Relaxed structures: Zn2Mo3O8

In Zn2Mo3O8, one Zn atom in 4 (6-fold site) was replaced by Mn or Pb. All runs used one cell of 26 atoms, in which the atoms and the lattice relaxed.

Zn2Mo3O8 (P63mc), relaxed in HSE06 (doubtful: this method may have relaxed the cell to another structure than the given one):
{"group": "P6_3mc", "cell": {"a": 5.72, "c": 10.484}, "sites": [["Mo", "6c", 0.183, 0.366, 0.7019], ["O", "2a", 0, 0, 0.1085], ["O", "2b", "1/3", "2/3", 0.8363], ["O", "6c", 0.0308, 0.5154, 0.5753], ["O", "6c", 0.1672, 0.3344, 0.2941], ["Zn", "2b", "1/3", "2/3", 0.0176], ["Zn", "2b", "1/3", "2/3", 0.4076]]}

Mn substituting for Zn (6-fold site) in Zn2Mo3O8 (P63mc), 1 in 4, spin-polarized, relaxed in HSE06 (doubtful: this method may have relaxed the cell to another structure than the given one):
{"group": "P3m1", "cell": {"a": 5.721, "c": 10.582}, "sites": [["Mn", "1b", "1/3", "2/3", 0.4117], ["Mo", "3d", 0.1828, 0.3657, 0.7042], ["Mo", "3d", 0.3656, 0.1828, 0.1991], ["O", "1a", 0, 0, 0.1056], ["O", "1a", 0, 0, 0.6112], ["O", "1b", "1/3", "2/3", 0.837], ["O", "1c", "2/3", "1/3", 0.3341], ["O", "3d", 0.0278, 0.5139, 0.5793], ["O", "3d", 0.166, 0.332, 0.2904], ["O", "3d", 0.3335, 0.1667, 0.7959], ["O", "3d", 0.5155, 0.031, 0.0737], ["Zn", "1b", "1/3", "2/3", 0.017], ["Zn", "1c", "2/3", "1/3", 0.5149], ["Zn", "1c", "2/3", "1/3", 0.9083]]}

Mn substituting for Zn (6-fold site) in Zn2Mo3O8 (P63mc), 1 in 4, spin-polarized, relaxed in PBEsol (doubtful: this method may have relaxed the cell to another structure than the given one):
{"group": "P3m1", "cell": {"a": 5.731, "c": 10.443}, "sites": [["Mn", "1b", "1/3", "2/3", 0.4103], ["Mo", "3d", 0.1822, 0.3645, 0.7031], ["Mo", "3d", 0.3647, 0.1824, 0.2008], ["O", "1a", 0, 0, 0.1061], ["O", "1a", 0, 0, 0.6086], ["O", "1b", "1/3", "2/3", 0.8371], ["O", "1c", "2/3", "1/3", 0.3358], ["O", "3d", 0.0302, 0.5151, 0.5739], ["O", "3d", 0.1675, 0.335, 0.2949], ["O", "3d", 0.3353, 0.1677, 0.7962], ["O", "3d", 0.5154, 0.0307, 0.0722], ["Zn", "1b", "1/3", "2/3", 0.0186], ["Zn", "1c", "2/3", "1/3", 0.5178], ["Zn", "1c", "2/3", "1/3", 0.9099]]}

Mn substituting for Zn (6-fold site) in Zn2Mo3O8 (P63mc), 1 in 4, spin-polarized, relaxed in r2SCAN (doubtful: this method may have relaxed the cell to another structure than the given one):
{"group": "P3m1", "cell": {"a": 5.746, "c": 10.503}, "sites": [["Mn", "1b", "1/3", "2/3", 0.4117], ["Mo", "3d", 0.1825, 0.3651, 0.7041], ["Mo", "3d", 0.3651, 0.1826, 0.1995], ["O", "1a", 0, 0, 0.1044], ["O", "1a", 0, 0, 0.6094], ["O", "1b", "1/3", "2/3", 0.8384], ["O", "1c", "2/3", "1/3", 0.3359], ["O", "3d", 0.0282, 0.5141, 0.5762], ["O", "3d", 0.1669, 0.3337, 0.2925], ["O", "3d", 0.335, 0.1675, 0.797], ["O", "3d", 0.5154, 0.0308, 0.0714], ["Zn", "1b", "1/3", "2/3", 0.0188], ["Zn", "1c", "2/3", "1/3", 0.5171], ["Zn", "1c", "2/3", "1/3", 0.9095]]}

Mn substituting for Zn (6-fold site) in Zn2Mo3O8 (P63mc), 1 in 4, spin-polarized, relaxed in r2SCAN+rVV10 (doubtful: this method may have relaxed the cell to another structure than the given one):
{"group": "P3m1", "cell": {"a": 5.734, "c": 10.448}, "sites": [["Mn", "1b", "1/3", "2/3", 0.4123], ["Mo", "3d", 0.1824, 0.3648, 0.704], ["Mo", "3d", 0.365, 0.1825, 0.1995], ["O", "1a", 0, 0, 0.1033], ["O", "1a", 0, 0, 0.6082], ["O", "1b", "1/3", "2/3", 0.8389], ["O", "1c", "2/3", "1/3", 0.3363], ["O", "3d", 0.0285, 0.5142, 0.5755], ["O", "3d", 0.1669, 0.3338, 0.2931], ["O", "3d", 0.3352, 0.1676, 0.7975], ["O", "3d", 0.5155, 0.031, 0.0708], ["Zn", "1b", "1/3", "2/3", 0.0195], ["Zn", "1c", "2/3", "1/3", 0.5176], ["Zn", "1c", "2/3", "1/3", 0.9103]]}

Pb substituting for Zn (6-fold site) in Zn2Mo3O8 (P63mc), 1 in 4, relaxed in HSE06 (doubtful: this method may have relaxed the cell to another structure than the given one):
{"group": "P3m1", "cell": {"a": 5.731, "c": 11.083}, "sites": [["Mo", "3d", 0.183, 0.3661, 0.7131], ["Mo", "3d", 0.367, 0.1835, 0.1878], ["O", "1a", 0, 0, 0.0976], ["O", "1a", 0, 0, 0.6229], ["O", "1b", "1/3", "2/3", 0.8398], ["O", "1c", "2/3", "1/3", 0.3252], ["O", "3d", 0.0109, 0.5054, 0.5998], ["O", "3d", 0.1624, 0.3248, 0.2732], ["O", "3d", 0.3258, 0.1629, 0.8045], ["O", "3d", 0.5144, 0.0288, 0.0706], ["Pb", "1b", "1/3", "2/3", 0.4109], ["Zn", "1b", "1/3", "2/3", 0.011], ["Zn", "1c", "2/3", "1/3", 0.5133], ["Zn", "1c", "2/3", "1/3", 0.8995]]}

Pb substituting for Zn (6-fold site) in Zn2Mo3O8 (P63mc), 1 in 4, relaxed in PBEsol (doubtful: this method may have relaxed the cell to another structure than the given one):
{"group": "P3m1", "cell": {"a": 5.736, "c": 10.985}, "sites": [["Mo", "3d", 0.1821, 0.3642, 0.7138], ["Mo", "3d", 0.3658, 0.1829, 0.1876], ["O", "1a", 0, 0, 0.0961], ["O", "1a", 0, 0, 0.622], ["O", "1b", "1/3", "2/3", 0.8406], ["O", "1c", "2/3", "1/3", 0.3251], ["O", "3d", 0.0097, 0.5048, 0.5979], ["O", "3d", 0.1632, 0.3265, 0.2735], ["O", "3d", 0.327, 0.1635, 0.8066], ["O", "3d", 0.5148, 0.0297, 0.0672], ["Pb", "1b", "1/3", "2/3", 0.4157], ["Zn", "1b", "1/3", "2/3", 0.0123], ["Zn", "1c", "2/3", "1/3", 0.5115], ["Zn", "1c", "2/3", "1/3", 0.9042]]}

Pb substituting for Zn (6-fold site) in Zn2Mo3O8 (P63mc), 1 in 4, relaxed in r2SCAN (doubtful: this method may have relaxed the cell to another structure than the given one):
{"group": "P3m1", "cell": {"a": 5.752, "c": 11.03}, "sites": [["Mo", "3d", 0.1825, 0.365, 0.7142], ["Mo", "3d", 0.3663, 0.1832, 0.187], ["O", "1a", 0, 0, 0.0951], ["O", "1a", 0, 0, 0.6223], ["O", "1b", "1/3", "2/3", 0.8418], ["O", "1c", "2/3", "1/3", 0.3261], ["O", "3d", 0.0093, 0.5047, 0.5987], ["O", "3d", 0.1632, 0.3264, 0.2727], ["O", "3d", 0.3272, 0.1636, 0.8068], ["O", "3d", 0.5147, 0.0295, 0.0671], ["Pb", "1b", "1/3", "2/3", 0.4138], ["Zn", "1b", "1/3", "2/3", 0.0127], ["Zn", "1c", "2/3", "1/3", 0.5132], ["Zn", "1c", "2/3", "1/3", 0.9031]]}

Pb substituting for Zn (6-fold site) in Zn2Mo3O8 (P63mc), 1 in 4, relaxed in r2SCAN+rVV10 (doubtful: this method may have relaxed the cell to another structure than the given one):
{"group": "P3m1", "cell": {"a": 5.737, "c": 10.977}, "sites": [["Mo", "3d", 0.1824, 0.3647, 0.7143], ["Mo", "3d", 0.3661, 0.1831, 0.1868], ["O", "1a", 0, 0, 0.094], ["O", "1a", 0, 0, 0.6213], ["O", "1b", "1/3", "2/3", 0.8422], ["O", "1c", "2/3", "1/3", 0.3263], ["O", "3d", 0.0087, 0.5044, 0.5984], ["O", "3d", 0.1635, 0.3269, 0.2729], ["O", "3d", 0.327, 0.1635, 0.8077], ["O", "3d", 0.5149, 0.0299, 0.0662], ["Pb", "1b", "1/3", "2/3", 0.415], ["Zn", "1b", "1/3", "2/3", 0.0131], ["Zn", "1c", "2/3", "1/3", 0.5122], ["Zn", "1c", "2/3", "1/3", 0.9046]]}
